Crystal record: Ni3AuIn2 (P-3m1)

The starting structure is that of Ni2In (P6_3/mmc), with 1/4 of the Ni replaced by Au in one ordered arrangement.

How was it computed?
The geometry is from PBE (VASP, 450 eV cutoff) under symmetry constraints. Values from the machine-learned potential MACE-MPA-0 follow a separate relaxation.

Computing times, on virtual CPUs of a shared server
Method | k-points | One run
PBE (VASP) | 10×10×7 | 2.1 min on 1 CPU
r2SCAN (VASP) | 10×10×7 | 3.1 min on 4 CPUs
MACE-MPA-0 | n/a | under 1 s on 1 CPU
One run is the wall time to compute the 6-atom cell from scratch, at fixed geometry with those k-points, plus any analysis of its bands, orbitals and charges, which differs between methods.

The properties listed below are for a state with no moment on Ni. The plasma energy is the unscreened one, from the bands' slopes on the Fermi surface, which was sampled on a fine grid of its own, and not on the k-mesh. It is not the plasmon's energy, which is shifted by transitions between bands. Among metals that have been measured, Drude fits to optical data mostly come within 10% of such values for simple and noble metals. They are up to about 40% lower for transition metals and their compounds, and lower still for strongly correlated ones. The mean over directions is a root mean square. Spin-orbit coupling can matter with Au: in tests on metals with 5d elements, it lowered the plasma energy by 5% typically and 17% at most. The product ρλ of resistivity and mean free path follows from the Fermi surface alone, which was sampled on a fine grid of its own, and not on the k-mesh. It assumes one mean free path λ for all electrons, and gives neither ρ nor λ by itself. The smaller it is, the less resistivity a thin film's or wire's surfaces add. As a guide to real films it is rough: among metals that have been measured, fits to resistivity against thickness match it for some, and are larger for most, at times tenfold. The mean over directions is a harmonic one. Spin-orbit coupling can matter with Au: in tests on W and Pt, it raised ρλ by 10 to 25%.

Where are the atoms?
The crystal is trigonal (P-3m1). Its primitive cell in POSCAR format:
Ni3AuIn2
1.0
4.4024 0 0
-2.2012 3.8126 0
0 0 5.4053
Ni In Au
3 2 1
Direct
0 0 0
0.6667 0.3333 0.6875
0.3333 0.6667 0.3125
0.6667 0.3333 0.1871
0.3333 0.6667 0.8129
0 0 0.5

What is known of its stability?
At 0 K, MACE-MPA-0 finds no imaginary vibration in a supercell of 48 atoms.

What does the calculation predict?
Formation energy (eV/atom): PBE gives −0.106, MACE-MPA-0 gives −0.109
Volume per atom (Å³): PBE gives 15.12, MACE-MPA-0 gives 15.05
Drude plasma energy (mean over directions), in eV: PBE gives 5.69
Resistivity times mean free path, ρλ (mean over directions), in 10⁻¹⁶ Ω m²: PBE gives 9.06

It has no band gap in PBE, and the states at the Fermi level are mainly Ni d.